Relaxed structures: LaAg2Zn10

One point defect at a time was put into LaAg2Zn10: Zn vacancy (next to 2 Ag, 1 La and 11 Zn); Ag-on-Zn antisite (next to 2 Ag, 1 La and 11 Zn). The perfect cell has 26 atoms. Its lattice was held, and the atoms relaxed.

LaAg2Zn10 (P-1), relaxed in r2SCAN (VASP):
{"group": "P-1", "cell": {"a": 5.245, "b": 6.904, "c": 6.938, "alpha": 81.74, "beta": 67.79, "gamma": 67.67}, "sites": [["Ag", "1c", 0, 0.5, 0], ["Ag", "1e", 0.5, 0.5, 0], ["La", "1a", 0, 0, 0], ["Zn", "1b", 0, 0, 0.5], ["Zn", "1f", 0.5, 0, 0.5], ["Zn", "2i", 0.0045, 0.3547, 0.6391], ["Zn", "2i", 0.2753, 0.2205, 0.2303], ["Zn", "2i", 0.3585, 0.6456, 0.6386], ["Zn", "2i", 0.4946, 0.7799, 0.2304]]}

LaAg2Zn10 (P-1), relaxed in PBEsol (VASP):
{"group": "P-1", "cell": {"a": 5.212, "b": 6.861, "c": 6.871, "alpha": 81.72, "beta": 67.71, "gamma": 67.68}, "sites": [["Ag", "1c", 0, 0.5, 0], ["Ag", "1e", 0.5, 0.5, 0], ["La", "1a", 0, 0, 0], ["Zn", "1b", 0, 0, 0.5], ["Zn", "1f", 0.5, 0, 0.5], ["Zn", "2i", 0.0024, 0.354, 0.6405], ["Zn", "2i", 0.2775, 0.218, 0.227], ["Zn", "2i", 0.3584, 0.646, 0.6402], ["Zn", "2i", 0.4955, 0.7822, 0.2267]]}

A neutral Zn vacancy (next to 2 Ag, 1 La and 11 Zn) in LaAg2Zn10 (P-1), 26-atom cell, relaxed in r2SCAN (VASP):
25
Lattice="-2.6225 6.3861 0 2.6225 0 6.4232 7.8674 6.3861 0" pbc="T T T"
Ag 3.932 9.575 0.018
Ag 6.555 9.567 0.014
La 5.245 12.757 0.006
La 2.626 6.451 0.063
Zn 5.223 5.035 1.392
Zn 0.026 4.975 1.459
Zn -0.036 7.823 1.518
Zn 5.275 7.847 1.546
Zn 0.032 2.255 2.309
Zn 2.616 4.11 2.299
Zn 5.219 10.484 2.317
Zn 6.564 6.332 3.203
Zn 1.317 6.403 3.201
Zn 3.919 6.402 3.176
Zn 6.555 12.707 3.211
Zn 2.576 2.231 4.089
Zn 0.063 4.13 4.1
Zn 5.297 8.645 4.116
Zn 5.182 4.248 4.155
Zn 7.872 7.786 4.94
Zn 2.604 4.974 4.959
Zn 7.88 4.978 4.964
Zn 2.631 7.698 4.996
Ag 3.935 3.169 6.351
Ag 3.921 9.58 6.372

A neutral Zn vacancy (next to 2 Ag, 1 La and 11 Zn) in LaAg2Zn10 (P-1), 26-atom cell, relaxed in PBEsol (VASP):
25
Lattice="-2.6058 6.3471 0 2.6058 0 6.3577 7.8173 6.3471 0" pbc="T T T"
Ag 3.907 9.511 0.031
Ag 6.513 9.513 0.006
La 5.216 12.685 0.005
La 2.605 6.4 0.051
Zn 0.019 4.953 1.434
Zn 5.195 4.997 1.381
Zn -0.031 7.762 1.479
Zn 5.241 7.771 1.498
Zn 0.018 2.242 2.275
Zn 2.61 4.086 2.264
Zn 5.193 10.43 2.29
Zn 3.894 6.36 3.149
Zn 6.521 6.306 3.175
Zn 1.308 6.36 3.161
Zn 6.513 12.649 3.182
Zn 2.576 2.222 4.051
Zn 0.029 4.105 4.071
Zn 5.183 4.185 4.092
Zn 5.246 8.596 4.087
Zn 2.584 4.96 4.922
Zn 7.835 4.964 4.938
Zn 2.612 7.667 4.937
Zn 7.818 7.723 4.921
Ag 3.91 3.158 6.29
Ag 3.9 9.517 6.322

A neutral Ag-on-Zn antisite (next to 2 Ag, 1 La and 11 Zn) in LaAg2Zn10 (P-1), 26-atom cell, relaxed in r2SCAN (VASP):
26
Lattice="-2.6225 6.3861 0 2.6225 0 6.4232 7.8674 6.3861 0" pbc="T T T"
Ag -1.311 3.197 0.005
Ag 1.312 3.181 0.012
La 2.632 6.396 0.001
La 7.859 6.385 0.009
Zn 5.243 5.006 1.423
Zn 0.002 4.965 1.481
Zn 0.001 7.783 1.479
Zn 5.241 7.808 1.462
Zn 2.696 4.11 2.312
Zn 7.866 8.657 2.316
Zn 5.136 10.502 2.306
Ag 2.608 8.648 2.379
Zn 1.305 6.34 3.227
Zn 3.936 6.372 3.213
Zn 6.561 6.407 3.187
Zn 6.551 12.757 3.203
Zn 2.677 2.247 4.105
Zn 0.031 4.123 4.102
Zn 5.215 8.643 4.09
Zn 5.233 4.226 4.167
Zn 7.864 5.007 4.934
Zn 7.89 7.794 4.933
Zn 2.632 4.985 4.985
Zn 2.611 7.707 5.027
Ag 3.929 9.585 6.365
Ag 6.557 9.592 6.358

A neutral Ag-on-Zn antisite (next to 2 Ag, 1 La and 11 Zn) in LaAg2Zn10 (P-1), 26-atom cell, relaxed in PBEsol (VASP):
26
Lattice="-2.6058 6.3471 0 2.6058 0 6.3577 7.8173 6.3471 0" pbc="T T T"
Ag -1.302 3.172 0.002
Ag 1.304 3.162 0.019
La 7.811 6.348 0.007
La 2.613 6.357 0.001
Zn -0.002 4.954 1.445
Zn 5.211 4.975 1.399
Zn 0.014 7.726 1.448
Zn 5.199 7.746 1.43
Zn 2.668 4.088 2.276
Ag 2.6 8.591 2.349
Zn 7.819 8.599 2.285
Zn 5.131 10.443 2.267
Zn 1.3 6.303 3.196
Zn 3.913 6.327 3.181
Zn 6.516 6.363 3.155
Zn 6.513 12.684 3.169
Zn 2.659 2.238 4.075
Zn 0.016 4.105 4.071
Zn 5.195 4.19 4.135
Zn 5.173 8.587 4.051
Zn 7.814 4.992 4.905
Zn 7.834 7.733 4.9
Zn 2.611 4.966 4.951
Zn 2.595 7.666 4.976
Ag 3.905 9.525 6.306
Ag 6.514 9.532 6.294
